Crystal record: Na4Sb3Br3 (Cm)

Na4Sb3Br3 was built from K4Sb3Br3 (Cm; itself made from K2S3 by substitution) by replacing K by Na.

VASP relaxed the cell in PBEsol, with PBE PAW potentials (Na_pv, Br, Sb), a 520 eV cutoff, Gaussian smearing of 0.1 eV. A copy was also relaxed with the machine-learned potential PET-OMAD-S.

Computing times, on virtual CPUs of a shared server
Method | k-points | One run
PBEsol (VASP) | 5×5×3 | 3.6 min on 1 CPU
PET-OMAD-S | n/a | under 1 s on 1 CPU
One run is the wall time to compute the 10-atom cell from scratch, at fixed geometry with those k-points, plus any analysis of its bands, orbitals and charges, which differs between methods.

An atom moved by 1.0 Å as the cell relaxed, so its bonds may not be those that it was built with. The cell's proportions changed by 26% as it relaxed. A machine-learned potential finds that this structure, once disturbed, distorts and gains at least 125 meV per atom. The density of states is a broadened average over interpolated bands, and can be 20% or more from the value at the Fermi level itself. The formation energy's elemental references include the Br2 molecule.

The crystal is monoclinic (Cm). Its primitive cell in POSCAR format:
Na4Sb3Br3
1.0
4.2894 -3.5352 -1.1845
4.2894 3.5352 -1.1845
-1.3807 0 10.2718
Na Br Sb
4 3 3
Direct
0.4473 0.4473 0.5676
0.6175 0.6175 0.3028
0.0285 0.0285 0.3359
0.9699 0.9699 0.7523
0.941 0.4501 0.5589
0.4501 0.941 0.5589
0.2943 0.2943 0.2649
0.0599 0.6556 0.0199
0.6556 0.0599 0.0199
0.5357 0.5357 0.9004

Formation energy (eV/atom): PBEsol gives −0.792, PET-OMAD-S gives −0.798
Volume per atom (Å³): PBEsol gives 30.00, PET-OMAD-S gives 30.12
Density of states at E_F (states/eV per atom): PBEsol gives 0.30

It has no band gap in PBEsol, and the states at the Fermi level are mainly Sb p. Local-orbital PBE in the program SIESTA disagrees on the volume per atom, giving 32.75 Å³.

At 0 K, PET-OMAD-S finds it unstable, with imaginary vibration at the zone centre (down to 51i cm⁻¹).